Relaxed structures: In3BN3P

Biaxial strain was applied to In3BN3P in the (11-20) plane. Positive strain is tensile. Indices refer to the conventional cell of the ordered crystal (P3m1). The atoms and the rest of the lattice relaxed, so that the only stress is the imposed one.

In3BN3P (P3m1), relaxed in AM05 (VASP):
{"group": "P3m1", "cell": {"a": 3.436, "c": 11.495}, "sites": [["B", "1a", 0, 0, 0.5321], ["In", "1a", 0, 0, 0.9929], ["In", "1b", "1/3", "2/3", 0.2493], ["In", "1b", "1/3", "2/3", 0.738], ["N", "1a", 0, 0, 0.1781], ["N", "1a", 0, 0, 0.6668], ["N", "1b", "1/3", "2/3", 0.9231], ["P", "1b", "1/3", "2/3", 0.4698]]}

In3BN3P (P3m1), relaxed in N12 (VASP):
{"group": "P3m1", "cell": {"a": 3.429, "c": 11.422}, "sites": [["B", "1a", 0, 0, 0.533], ["In", "1a", 0, 0, 0.9924], ["In", "1b", "1/3", "2/3", 0.2495], ["In", "1b", "1/3", "2/3", 0.7374], ["N", "1a", 0, 0, 0.1782], ["N", "1a", 0, 0, 0.6665], ["N", "1b", "1/3", "2/3", 0.923], ["P", "1b", "1/3", "2/3", 0.47]]}

In3BN3P (P3m1), relaxed in r2SCAN+SOC (our DFT code):
{"group": "P3m1", "cell": {"a": 3.448, "c": 11.512}, "sites": [["B", "1a", 0, 0, 0.5331], ["In", "1a", 0, 0, 0.9925], ["In", "1b", "1/3", "2/3", 0.2487], ["In", "1b", "1/3", "2/3", 0.7379], ["N", "1a", 0, 0, 0.1777], ["N", "1a", 0, 0, 0.6674], ["N", "1b", "1/3", "2/3", 0.923], ["P", "1b", "1/3", "2/3", 0.4697]]}

In3BN3P (P3m1), relaxed in optB88-vdW (CP2K):
{"group": "P3m1", "cell": {"a": 3.486, "c": 11.683}, "sites": [["B", "1a", 0, 0, 0.5322], ["In", "1a", 0, 0, 0.9932], ["In", "1b", "1/3", "2/3", 0.2501], ["In", "1b", "1/3", "2/3", 0.7378], ["N", "1a", 0, 0, 0.1783], ["N", "1a", 0, 0, 0.6653], ["N", "1b", "1/3", "2/3", 0.9228], ["P", "1b", "1/3", "2/3", 0.4702]]}

In3BN3P (P3m1), -2% biaxial strain in the (11-20) plane, relaxed in r2SCAN (our DFT code):
{"group": "Cm", "cell": {"a": 5.853, "b": 3.506, "c": 11.284, "beta": 90.0}, "sites": [["B", "2a", 0.1672, 0.5, 0.5323], ["In", "2a", 0.0048, 0, 0.7374], ["In", "2a", 0.1651, 0.5, 0.9918], ["In", "2a", 0.4987, 0.5, 0.2479], ["N", "2a", 0.0046, 0, 0.9243], ["N", "2a", 0.1596, 0.5, 0.1786], ["N", "2a", 0.1652, 0.5, 0.6685], ["P", "2a", 0.0015, 0, 0.4692]]}

In3BN3P (P3m1), -2% biaxial strain in the (11-20) plane, relaxed in PBEsol (our DFT code):
{"group": "Cm", "cell": {"a": 5.826, "b": 3.49, "c": 11.267, "beta": 90.0}, "sites": [["B", "2a", 0.1669, 0.5, 0.5313], ["In", "2a", 0.0046, 0, 0.7377], ["In", "2a", 0.1652, 0.5, 0.9923], ["In", "2a", 0.4988, 0.5, 0.2486], ["N", "2a", 0.0048, 0, 0.9243], ["N", "2a", 0.1596, 0.5, 0.1788], ["N", "2a", 0.165, 0.5, 0.6677], ["P", "2a", 0.0017, 0, 0.4693]]}

In3BN3P (P3m1), -2% biaxial strain in the (11-20) plane, relaxed in AM05 (VASP):
{"group": "Cm", "cell": {"a": 5.833, "b": 3.492, "c": 11.265, "beta": 90.0}, "sites": [["B", "2a", 0.1669, 0.5, 0.5312], ["In", "2a", 0.0044, 0, 0.7376], ["In", "2a", 0.1654, 0.5, 0.9923], ["In", "2a", 0.4988, 0.5, 0.2486], ["N", "2a", 0.0049, 0, 0.9243], ["N", "2a", 0.1597, 0.5, 0.1789], ["N", "2a", 0.1649, 0.5, 0.6678], ["P", "2a", 0.0017, 0, 0.4693]]}

In3BN3P (P3m1), -2% biaxial strain in the (11-20) plane, relaxed in N12 (VASP):
{"group": "Cm", "cell": {"a": 5.821, "b": 3.485, "c": 11.193, "beta": 90.0}, "sites": [["B", "2a", 0.1671, 0.5, 0.5321], ["In", "2a", 0.0046, 0, 0.737], ["In", "2a", 0.1651, 0.5, 0.9918], ["In", "2a", 0.4988, 0.5, 0.2487], ["N", "2a", 0.0045, 0, 0.9242], ["N", "2a", 0.1598, 0.5, 0.179], ["N", "2a", 0.1652, 0.5, 0.6676], ["P", "2a", 0.0016, 0, 0.4696]]}

In3BN3P (P3m1), -2% biaxial strain in the (11-20) plane, relaxed in r2SCAN+SOC (our DFT code):
{"group": "Cm", "cell": {"a": 5.852, "b": 3.505, "c": 11.282, "beta": 90.0}, "sites": [["B", "2a", 0.1672, 0.5, 0.5323], ["In", "2a", 0.0048, 0, 0.7374], ["In", "2a", 0.1651, 0.5, 0.9918], ["In", "2a", 0.4987, 0.5, 0.2479], ["N", "2a", 0.0045, 0, 0.9243], ["N", "2a", 0.1596, 0.5, 0.1786], ["N", "2a", 0.1652, 0.5, 0.6685], ["P", "2a", 0.0015, 0, 0.4692]]}

In3BN3P (P3m1), -2% biaxial strain in the (11-20) plane, relaxed in HISS (our DFT code):
{"group": "Cm", "cell": {"a": 5.805, "b": 3.473, "c": 11.145, "beta": 90.0}, "sites": [["B", "2a", 0.1681, 0.5, 0.532], ["In", "2a", 0.0048, 0, 0.737], ["In", "2a", 0.1649, 0.5, 0.9913], ["In", "2a", 0.4986, 0.5, 0.2474], ["N", "2a", 0.0041, 0, 0.9246], ["N", "2a", 0.1598, 0.5, 0.1785], ["N", "2a", 0.1656, 0.5, 0.67], ["P", "2a", 0.0007, 0, 0.4692]]}

In3BN3P (P3m1), -2% biaxial strain in the (11-20) plane, relaxed in HSE06 (our DFT code):
{"group": "Cm", "cell": {"a": 5.84, "b": 3.495, "c": 11.218, "beta": 90.0}, "sites": [["B", "2a", 0.1681, 0.5, 0.5319], ["In", "2a", 0.0049, 0, 0.7369], ["In", "2a", 0.1652, 0.5, 0.9915], ["In", "2a", 0.4984, 0.5, 0.2478], ["N", "2a", 0.0045, 0, 0.9245], ["N", "2a", 0.1595, 0.5, 0.1787], ["N", "2a", 0.1656, 0.5, 0.6692], ["P", "2a", 0.0006, 0, 0.4695]]}

In3BN3P (P3m1), -2% biaxial strain in the (11-20) plane, relaxed in optB88-vdW (CP2K):
{"group": "Cm", "cell": {"a": 5.917, "b": 3.543, "c": 11.45, "beta": 90.0}, "sites": [["B", "2a", 0.1673, 0.5, 0.5314], ["In", "2a", 0.0046, 0, 0.7375], ["In", "2a", 0.1657, 0.5, 0.9926], ["In", "2a", 0.4984, 0.5, 0.2493], ["N", "2a", 0.0051, 0, 0.924], ["N", "2a", 0.1594, 0.5, 0.1791], ["N", "2a", 0.165, 0.5, 0.6664], ["P", "2a", 0.0011, 0, 0.4698]]}

In3BN3P (P3m1), -1% biaxial strain in the (11-20) plane, relaxed in r2SCAN (our DFT code):
{"group": "Cm", "cell": {"a": 5.913, "b": 3.476, "c": 11.399, "beta": 90.0}, "sites": [["B", "2a", 0.1666, 0.5, 0.5327], ["In", "2a", 0.0022, 0, 0.7376], ["In", "2a", 0.1659, 0.5, 0.9922], ["In", "2a", 0.4996, 0.5, 0.2483], ["N", "2a", 0.0021, 0, 0.9236], ["N", "2a", 0.1636, 0.5, 0.1782], ["N", "2a", 0.1659, 0.5, 0.6679], ["P", "2a", 0.0007, 0, 0.4695]]}

In3BN3P (P3m1), -1% biaxial strain in the (11-20) plane, relaxed in PBEsol (our DFT code):
{"group": "Cm", "cell": {"a": 5.886, "b": 3.46, "c": 11.382, "beta": 90.0}, "sites": [["B", "2a", 0.1664, 0.5, 0.5317], ["In", "2a", 0.0022, 0, 0.738], ["In", "2a", 0.166, 0.5, 0.9927], ["In", "2a", 0.4997, 0.5, 0.249], ["N", "2a", 0.0022, 0, 0.9236], ["N", "2a", 0.1636, 0.5, 0.1784], ["N", "2a", 0.1658, 0.5, 0.6671], ["P", "2a", 0.0008, 0, 0.4696]]}

In3BN3P (P3m1), -1% biaxial strain in the (11-20) plane, relaxed in AM05 (VASP):
{"group": "Cm", "cell": {"a": 5.892, "b": 3.463, "c": 11.38, "beta": 90.0}, "sites": [["B", "2a", 0.1664, 0.5, 0.5316], ["In", "2a", 0.0021, 0, 0.7378], ["In", "2a", 0.1661, 0.5, 0.9926], ["In", "2a", 0.4997, 0.5, 0.249], ["N", "2a", 0.0023, 0, 0.9236], ["N", "2a", 0.1636, 0.5, 0.1785], ["N", "2a", 0.1658, 0.5, 0.6672], ["P", "2a", 0.0008, 0, 0.4696]]}

In3BN3P (P3m1), -1% biaxial strain in the (11-20) plane, relaxed in N12 (VASP):
{"group": "Cm", "cell": {"a": 5.88, "b": 3.456, "c": 11.307, "beta": 90.0}, "sites": [["B", "2a", 0.1666, 0.5, 0.5325], ["In", "2a", 0.0021, 0, 0.7373], ["In", "2a", 0.166, 0.5, 0.9921], ["In", "2a", 0.4996, 0.5, 0.2492], ["N", "2a", 0.0021, 0, 0.9236], ["N", "2a", 0.1636, 0.5, 0.1786], ["N", "2a", 0.1659, 0.5, 0.667], ["P", "2a", 0.0008, 0, 0.4697]]}

In3BN3P (P3m1), -1% biaxial strain in the (11-20) plane, relaxed in r2SCAN+SOC (our DFT code):
{"group": "Cm", "cell": {"a": 5.912, "b": 3.475, "c": 11.397, "beta": 90.0}, "sites": [["B", "2a", 0.1666, 0.5, 0.5327], ["In", "2a", 0.0022, 0, 0.7377], ["In", "2a", 0.1659, 0.5, 0.9922], ["In", "2a", 0.4996, 0.5, 0.2484], ["N", "2a", 0.0021, 0, 0.9236], ["N", "2a", 0.1636, 0.5, 0.1782], ["N", "2a", 0.1659, 0.5, 0.6679], ["P", "2a", 0.0007, 0, 0.4694]]}

In3BN3P (P3m1), -1% biaxial strain in the (11-20) plane, relaxed in HISS (our DFT code):
{"group": "Cm", "cell": {"a": 5.864, "b": 3.445, "c": 11.259, "beta": 90.0}, "sites": [["B", "2a", 0.1676, 0.5, 0.5323], ["In", "2a", 0.0023, 0, 0.7373], ["In", "2a", 0.1658, 0.5, 0.9917], ["In", "2a", 0.4993, 0.5, 0.2478], ["N", "2a", 0.0019, 0, 0.924], ["N", "2a", 0.1634, 0.5, 0.1781], ["N", "2a", 0.1663, 0.5, 0.6694], ["P", "2a", 0.0001, 0, 0.4694]]}

In3BN3P (P3m1), -1% biaxial strain in the (11-20) plane, relaxed in HSE06 (our DFT code):
{"group": "Cm", "cell": {"a": 5.899, "b": 3.466, "c": 11.333, "beta": 90.0}, "sites": [["B", "2a", 0.1675, 0.5, 0.5322], ["In", "2a", 0.0023, 0, 0.7371], ["In", "2a", 0.166, 0.5, 0.9919], ["In", "2a", 0.4992, 0.5, 0.2483], ["N", "2a", 0.0021, 0, 0.9238], ["N", "2a", 0.1633, 0.5, 0.1783], ["N", "2a", 0.1662, 0.5, 0.6686], ["P", "2a", 0.4999, 0.5, 0.4698]]}

In3BN3P (P3m1), -1% biaxial strain in the (11-20) plane, relaxed in optB88-vdW (CP2K):
{"group": "Cm", "cell": {"a": 5.978, "b": 3.513, "c": 11.566, "beta": 90.0}, "sites": [["B", "2a", 0.1663, 0.5, 0.5318], ["In", "2a", 0.0016, 0, 0.7377], ["In", "2a", 0.167, 0.5, 0.9929], ["In", "2a", 0.4995, 0.5, 0.2498], ["N", "2a", 0.0032, 0, 0.9233], ["N", "2a", 0.1635, 0.5, 0.1787], ["N", "2a", 0.1653, 0.5, 0.6658], ["P", "2a", 0.0003, 0, 0.47]]}

In3BN3P (P3m1), +1% biaxial strain in the (11-20) plane, relaxed in r2SCAN (our DFT code):
{"group": "Cm", "cell": {"a": 6.033, "b": 3.424, "c": 11.629, "beta": 90.0}, "sites": [["B", "2a", 0.3332, 0, 0.4663], ["In", "2a", 0.002, 0, 0.262], ["In", "2a", 0.3326, 0, 0.0074], ["In", "2a", 0.4998, 0.5, 0.7512], ["N", "2a", 0.0019, 0, 0.0775], ["N", "2a", 0.3307, 0, 0.8227], ["N", "2a", 0.3327, 0, 0.333], ["P", "2a", 0.0005, 0, 0.5299]]}

In3BN3P (P3m1), +1% biaxial strain in the (11-20) plane, relaxed in PBEsol (our DFT code):
{"group": "Cm", "cell": {"a": 6.005, "b": 3.407, "c": 11.612, "beta": 90.0}, "sites": [["B", "2a", 0.333, 0, 0.4673], ["In", "2a", 0.002, 0, 0.2617], ["In", "2a", 0.3327, 0, 0.0069], ["In", "2a", 0.4998, 0.5, 0.7505], ["N", "2a", 0.002, 0, 0.0775], ["N", "2a", 0.3307, 0, 0.8225], ["N", "2a", 0.3326, 0, 0.3338], ["P", "2a", 0.0005, 0, 0.5298]]}

In3BN3P (P3m1), +1% biaxial strain in the (11-20) plane, relaxed in AM05 (VASP):
{"group": "Cm", "cell": {"a": 6.011, "b": 3.412, "c": 11.61, "beta": 90.0}, "sites": [["B", "2a", 0.333, 0, 0.4673], ["In", "2a", 0.0019, 0, 0.2619], ["In", "2a", 0.3328, 0, 0.0069], ["In", "2a", 0.4998, 0.5, 0.7505], ["N", "2a", 0.002, 0, 0.0775], ["N", "2a", 0.3308, 0, 0.8224], ["N", "2a", 0.3326, 0, 0.3336], ["P", "2a", 0.0005, 0, 0.5298]]}

In3BN3P (P3m1), +1% biaxial strain in the (11-20) plane, relaxed in N12 (VASP):
{"group": "Cm", "cell": {"a": 5.999, "b": 3.405, "c": 11.536, "beta": 90.0}, "sites": [["B", "2a", 0.3332, 0, 0.4665], ["In", "2a", 0.0019, 0, 0.2625], ["In", "2a", 0.3327, 0, 0.0074], ["In", "2a", 0.4998, 0.5, 0.7503], ["N", "2a", 0.0019, 0, 0.0776], ["N", "2a", 0.3308, 0, 0.8222], ["N", "2a", 0.3326, 0, 0.3339], ["P", "2a", 0.0006, 0, 0.5297]]}

In3BN3P (P3m1), +1% biaxial strain in the (11-20) plane, relaxed in r2SCAN+SOC (our DFT code):
{"group": "Cm", "cell": {"a": 6.031, "b": 3.423, "c": 11.627, "beta": 90.0}, "sites": [["B", "2a", 0.3332, 0, 0.4663], ["In", "2a", 0.002, 0, 0.262], ["In", "2a", 0.3326, 0, 0.0074], ["In", "2a", 0.4997, 0.5, 0.7512], ["N", "2a", 0.0019, 0, 0.0775], ["N", "2a", 0.3307, 0, 0.8227], ["N", "2a", 0.3327, 0, 0.333], ["P", "2a", 0.0005, 0, 0.5299]]}

In3BN3P (P3m1), +1% biaxial strain in the (11-20) plane, relaxed in HISS (our DFT code):
{"group": "Cm", "cell": {"a": 5.983, "b": 3.398, "c": 11.486, "beta": 90.0}, "sites": [["B", "2a", 0.334, 0, 0.4667], ["In", "2a", 0.0021, 0, 0.2624], ["In", "2a", 0.3326, 0, 0.0079], ["In", "2a", 0.4995, 0.5, 0.7518], ["N", "2a", 0.0018, 0, 0.0771], ["N", "2a", 0.3306, 0, 0.8227], ["N", "2a", 0.333, 0, 0.3314], ["P", "2a", 0.4998, 0.5, 0.53]]}

In3BN3P (P3m1), +1% biaxial strain in the (11-20) plane, relaxed in HSE06 (our DFT code):
{"group": "Cm", "cell": {"a": 6.019, "b": 3.418, "c": 11.562, "beta": 90.0}, "sites": [["B", "2a", 0.3332, 0, 0.4663], ["In", "2a", 0.0018, 0, 0.2623], ["In", "2a", 0.3327, 0, 0.0077], ["In", "2a", 0.4998, 0.5, 0.7517], ["N", "2a", 0.0018, 0, 0.0773], ["N", "2a", 0.3309, 0, 0.8226], ["N", "2a", 0.3326, 0, 0.3324], ["P", "2a", 0.0005, 0, 0.5298]]}

In3BN3P (P3m1), +1% biaxial strain in the (11-20) plane, relaxed in optB88-vdW (CP2K):
{"group": "Cm", "cell": {"a": 6.098, "b": 3.461, "c": 11.8, "beta": 90.0}, "sites": [["B", "2a", 0.3333, 0, 0.4671], ["In", "2a", 0.0019, 0, 0.262], ["In", "2a", 0.3334, 0, 0.0067], ["In", "2a", 0.4991, 0.5, 0.7498], ["N", "2a", 0.0027, 0, 0.0778], ["N", "2a", 0.33, 0, 0.8222], ["N", "2a", 0.3326, 0, 0.335], ["P", "2a", 0.0003, 0, 0.5294]]}

In3BN3P (P3m1), +2% biaxial strain in the (11-20) plane, relaxed in r2SCAN (our DFT code):
{"group": "Cm", "cell": {"a": 6.092, "b": 3.403, "c": 11.745, "beta": 90.0}, "sites": [["B", "2a", 0.3338, 0, 0.4657], ["In", "2a", 0.0039, 0, 0.2619], ["In", "2a", 0.332, 0, 0.0073], ["In", "2a", 0.4993, 0.5, 0.7512], ["N", "2a", 0.0035, 0, 0.078], ["N", "2a", 0.3282, 0, 0.8232], ["N", "2a", 0.3324, 0, 0.3333], ["P", "2a", 0.0003, 0, 0.5295]]}

In3BN3P (P3m1), +2% biaxial strain in the (11-20) plane, relaxed in PBEsol (our DFT code):
{"group": "Cm", "cell": {"a": 6.064, "b": 3.386, "c": 11.727, "beta": 90.0}, "sites": [["B", "2a", 0.3333, 0, 0.4666], ["In", "2a", 0.0038, 0, 0.2616], ["In", "2a", 0.332, 0, 0.0068], ["In", "2a", 0.4996, 0.5, 0.7505], ["N", "2a", 0.0037, 0, 0.078], ["N", "2a", 0.3283, 0, 0.8229], ["N", "2a", 0.3321, 0, 0.3341], ["P", "2a", 0.0006, 0, 0.5295]]}

In3BN3P (P3m1), +2% biaxial strain in the (11-20) plane, relaxed in AM05 (VASP):
{"group": "Cm", "cell": {"a": 6.071, "b": 3.391, "c": 11.725, "beta": 90.0}, "sites": [["B", "2a", 0.3333, 0, 0.4667], ["In", "2a", 0.0037, 0, 0.2618], ["In", "2a", 0.3321, 0, 0.0069], ["In", "2a", 0.4995, 0.5, 0.7506], ["N", "2a", 0.0037, 0, 0.0779], ["N", "2a", 0.3283, 0, 0.8228], ["N", "2a", 0.3321, 0, 0.3339], ["P", "2a", 0.0005, 0, 0.5294]]}

In3BN3P (P3m1), +2% biaxial strain in the (11-20) plane, relaxed in N12 (VASP):
{"group": "Cm", "cell": {"a": 6.058, "b": 3.385, "c": 11.65, "beta": 90.0}, "sites": [["B", "2a", 0.3337, 0, 0.4659], ["In", "2a", 0.0038, 0, 0.2626], ["In", "2a", 0.332, 0, 0.0072], ["In", "2a", 0.4993, 0.5, 0.75], ["N", "2a", 0.0034, 0, 0.0781], ["N", "2a", 0.3283, 0, 0.8224], ["N", "2a", 0.3323, 0, 0.3343], ["P", "2a", 0.0006, 0, 0.5294]]}

In3BN3P (P3m1), +2% biaxial strain in the (11-20) plane, relaxed in r2SCAN+SOC (our DFT code):
{"group": "Cm", "cell": {"a": 6.091, "b": 3.402, "c": 11.743, "beta": 90.0}, "sites": [["B", "2a", 0.3338, 0, 0.4657], ["In", "2a", 0.0039, 0, 0.2619], ["In", "2a", 0.332, 0, 0.0073], ["In", "2a", 0.4993, 0.5, 0.7512], ["N", "2a", 0.0035, 0, 0.0779], ["N", "2a", 0.3282, 0, 0.8232], ["N", "2a", 0.3324, 0, 0.3333], ["P", "2a", 0.0003, 0, 0.5295]]}

In3BN3P (P3m1), +2% biaxial strain in the (11-20) plane, relaxed in HISS (our DFT code):
{"group": "Cm", "cell": {"a": 6.042, "b": 3.378, "c": 11.6, "beta": 90.0}, "sites": [["B", "2a", 0.3346, 0, 0.466], ["In", "2a", 0.004, 0, 0.2623], ["In", "2a", 0.3319, 0, 0.0078], ["In", "2a", 0.4989, 0.5, 0.7518], ["N", "2a", 0.0033, 0, 0.0775], ["N", "2a", 0.3281, 0, 0.8232], ["N", "2a", 0.3328, 0, 0.3317], ["P", "2a", 0.4996, 0.5, 0.5296]]}

In3BN3P (P3m1), +2% biaxial strain in the (11-20) plane, relaxed in HSE06 (our DFT code):
{"group": "Cm", "cell": {"a": 6.078, "b": 3.397, "c": 11.676, "beta": 90.0}, "sites": [["B", "2a", 0.3335, 0, 0.4656], ["In", "2a", 0.0036, 0, 0.2622], ["In", "2a", 0.332, 0, 0.0077], ["In", "2a", 0.4995, 0.5, 0.7518], ["N", "2a", 0.0034, 0, 0.0777], ["N", "2a", 0.3285, 0, 0.823], ["N", "2a", 0.3322, 0, 0.3326], ["P", "2a", 0.0006, 0, 0.5294]]}

In3BN3P (P3m1), +2% biaxial strain in the (11-20) plane, relaxed in optB88-vdW (CP2K):
{"group": "Cm", "cell": {"a": 6.159, "b": 3.44, "c": 11.917, "beta": 90.0}, "sites": [["B", "2a", 0.3337, 0, 0.4664], ["In", "2a", 0.0037, 0, 0.2619], ["In", "2a", 0.3322, 0, 0.0067], ["In", "2a", 0.4993, 0.5, 0.7499], ["N", "2a", 0.0038, 0, 0.0782], ["N", "2a", 0.3282, 0, 0.8227], ["N", "2a", 0.3322, 0, 0.3353], ["P", "2a", 0.0002, 0, 0.529]]}

In3BN3P (P3m1), +2% biaxial strain in the (11-20) plane, other dimensions held, relaxed in r2SCAN (our DFT code):
{"group": "Cm", "cell": {"a": 6.092, "b": 3.448, "c": 11.745, "beta": 90.0}, "sites": [["B", "2a", 0.3334, 0, 0.4653], ["In", "2a", 0.0023, 0, 0.2622], ["In", "2a", 0.3326, 0, 0.0078], ["In", "2a", 0.4996, 0.5, 0.7519], ["N", "2a", 0.0021, 0, 0.0776], ["N", "2a", 0.3304, 0, 0.8231], ["N", "2a", 0.3327, 0, 0.3328], ["P", "2a", 0.0003, 0, 0.5293]]}

In3BN3P (P3m1), +2% biaxial strain in the (11-20) plane, other dimensions held, relaxed in PBEsol (our DFT code):
{"group": "Cm", "cell": {"a": 6.064, "b": 3.432, "c": 11.727, "beta": 90.0}, "sites": [["B", "2a", 0.3331, 0, 0.4662], ["In", "2a", 0.0022, 0, 0.2619], ["In", "2a", 0.3326, 0, 0.0073], ["In", "2a", 0.4998, 0.5, 0.7513], ["N", "2a", 0.0022, 0, 0.0777], ["N", "2a", 0.3304, 0, 0.8229], ["N", "2a", 0.3326, 0, 0.3336], ["P", "2a", 0.0004, 0, 0.5293]]}

In3BN3P (P3m1), +2% biaxial strain in the (11-20) plane, other dimensions held, relaxed in AM05 (VASP):
{"group": "Cm", "cell": {"a": 6.071, "b": 3.436, "c": 11.725, "beta": 90.0}, "sites": [["B", "2a", 0.3332, 0, 0.4663], ["In", "2a", 0.0022, 0, 0.2621], ["In", "2a", 0.3326, 0, 0.0074], ["In", "2a", 0.4998, 0.5, 0.7513], ["N", "2a", 0.0022, 0, 0.0776], ["N", "2a", 0.3304, 0, 0.8227], ["N", "2a", 0.3326, 0, 0.3334], ["P", "2a", 0.0004, 0, 0.5293]]}

In3BN3P (P3m1), +2% biaxial strain in the (11-20) plane, other dimensions held, relaxed in N12 (VASP):
{"group": "Cm", "cell": {"a": 6.058, "b": 3.429, "c": 11.65, "beta": 90.0}, "sites": [["B", "2a", 0.3333, 0, 0.4655], ["In", "2a", 0.0022, 0, 0.2629], ["In", "2a", 0.3325, 0, 0.0076], ["In", "2a", 0.4997, 0.5, 0.7507], ["N", "2a", 0.002, 0, 0.0778], ["N", "2a", 0.3304, 0, 0.8223], ["N", "2a", 0.3327, 0, 0.3339], ["P", "2a", 0.0004, 0, 0.5293]]}

In3BN3P (P3m1), +2% biaxial strain in the (11-20) plane, other dimensions held, relaxed in r2SCAN+SOC (our DFT code):
{"group": "Cm", "cell": {"a": 6.091, "b": 3.448, "c": 11.743, "beta": 90.0}, "sites": [["B", "2a", 0.3334, 0, 0.4653], ["In", "2a", 0.0023, 0, 0.2622], ["In", "2a", 0.3326, 0, 0.0078], ["In", "2a", 0.4996, 0.5, 0.7519], ["N", "2a", 0.0021, 0, 0.0776], ["N", "2a", 0.3303, 0, 0.8231], ["N", "2a", 0.3327, 0, 0.3328], ["P", "2a", 0.0003, 0, 0.5294]]}

In3BN3P (P3m1), +2% biaxial strain in the (11-20) plane, other dimensions held, relaxed in HISS (our DFT code):
{"group": "Cm", "cell": {"a": 6.042, "b": 3.42, "c": 11.6, "beta": 90.0}, "sites": [["B", "2a", 0.3342, 0, 0.4657], ["In", "2a", 0.0025, 0, 0.2626], ["In", "2a", 0.3325, 0, 0.0083], ["In", "2a", 0.4993, 0.5, 0.7525], ["N", "2a", 0.002, 0, 0.0772], ["N", "2a", 0.3301, 0, 0.8231], ["N", "2a", 0.3331, 0, 0.3312], ["P", "2a", 0.4996, 0.5, 0.5295]]}

In3BN3P (P3m1), +2% biaxial strain in the (11-20) plane, other dimensions held, relaxed in HSE06 (our DFT code):
{"group": "Cm", "cell": {"a": 6.078, "b": 3.44, "c": 11.676, "beta": 90.0}, "sites": [["B", "2a", 0.3332, 0, 0.4652], ["In", "2a", 0.0021, 0, 0.2624], ["In", "2a", 0.3326, 0, 0.0081], ["In", "2a", 0.4997, 0.5, 0.7524], ["N", "2a", 0.0021, 0, 0.0774], ["N", "2a", 0.3305, 0, 0.8229], ["N", "2a", 0.3326, 0, 0.3322], ["P", "2a", 0.0005, 0, 0.5293]]}

In3BN3P (P3m1), +2% biaxial strain in the (11-20) plane, other dimensions held, relaxed in optB88-vdW (CP2K):
{"group": "Cm", "cell": {"a": 6.159, "b": 3.486, "c": 11.917, "beta": 90.0}, "sites": [["B", "2a", 0.3332, 0, 0.4659], ["In", "2a", 0.0022, 0, 0.2621], ["In", "2a", 0.3332, 0, 0.0071], ["In", "2a", 0.4992, 0.5, 0.7506], ["N", "2a", 0.0028, 0, 0.0779], ["N", "2a", 0.3298, 0, 0.8226], ["N", "2a", 0.3326, 0, 0.3349], ["P", "2a", 0.0004, 0, 0.5289]]}
